Relaxed structures: Cu6GaSn

In Cu6GaSn, a fraction x of the Cu atoms was replaced by Ag. Every composition used one cell of 8 atoms with 6 of these sites, and the atoms and the lattice relaxed.

Cu6GaSn (P-6m2), relaxed in r2SCAN+rVV10:
{"group": "P-6m2", "cell": {"a": 5.324, "c": 4.218}, "sites": [["Cu", "3j", 0.0027, 0.5014, 0], ["Cu", "3k", 0.1759, 0.3519, 0.5], ["Ga", "1f", "2/3", "1/3", 0.5], ["Sn", "1a", 0, 0, 0]]}

Cu2Ag4GaSn (Amm2), unstable to distortion according to a learned potential, relaxed in r2SCAN:
{"group": "Amm2", "cell": {"a": 4.529, "b": 5.693, "c": 10.16}, "sites": [["Ag", "4d", 0, 0.2495, 0.2487], ["Ag", "4e", 0.5, 0.2409, 0.4147], ["Cu", "2a", 0, 0, 0.5081], ["Cu", "2b", 0.5, 0, 0.1679], ["Ga", "2b", 0.5, 0, 0.6568], ["Sn", "2a", 0, 0, 0.007]]}

Cu2Ag4GaSn (Amm2), unstable to distortion according to a learned potential, relaxed in PBEsol:
{"group": "Amm2", "cell": {"a": 4.502, "b": 5.648, "c": 10.021}, "sites": [["Ag", "4d", 0, 0.2496, 0.2484], ["Ag", "4e", 0.5, 0.2416, 0.4154], ["Cu", "2a", 0, 0, 0.5058], ["Cu", "2b", 0.5, 0, 0.169], ["Ga", "2b", 0.5, 0, 0.6582], ["Sn", "2a", 0, 0, 0.006]]}

Cu2Ag4GaSn (Amm2), unstable to distortion according to a learned potential, relaxed in r2SCAN+rVV10:
{"group": "Amm2", "cell": {"a": 4.511, "b": 5.659, "c": 10.084}, "sites": [["Ag", "4d", 0, 0.2495, 0.2489], ["Ag", "4e", 0.5, 0.2412, 0.4147], ["Cu", "2a", 0, 0, 0.5075], ["Cu", "2b", 0.5, 0, 0.1678], ["Ga", "2b", 0.5, 0, 0.6573], ["Sn", "2a", 0, 0, 0.0068]]}

CuAg5GaSn (Amm2), relaxed in PBEsol:
{"group": "Amm2", "cell": {"a": 4.573, "b": 5.767, "c": 10.099}, "sites": [["Ag", "2a", 0, 0, 0.5036], ["Ag", "4d", 0, 0.2476, 0.2486], ["Ag", "4e", 0.5, 0.2462, 0.4121], ["Cu", "2b", 0.5, 0, 0.1693], ["Ga", "2b", 0.5, 0, 0.6661], ["Sn", "2a", 0, 0, 0.0062]]}

Ag6GaSn (P-6m2), relaxed in PBEsol:
{"group": "P-6m2", "cell": {"a": 5.841, "c": 4.687}, "sites": [["Ag", "3j", 0.5015, 0.0029, 0], ["Ag", "3k", 0.1697, 0.3393, 0.5], ["Ga", "1f", "2/3", "1/3", 0.5], ["Sn", "1a", 0, 0, 0]]}

Ag6GaSn (P-6m2), relaxed in r2SCAN+rVV10:
{"group": "P-6m2", "cell": {"a": 5.874, "c": 4.703}, "sites": [["Ag", "3j", 0.5015, 0.0031, 0], ["Ag", "3k", 0.1699, 0.3397, 0.5], ["Ga", "1f", "2/3", "1/3", 0.5], ["Sn", "1a", 0, 0, 0]]}
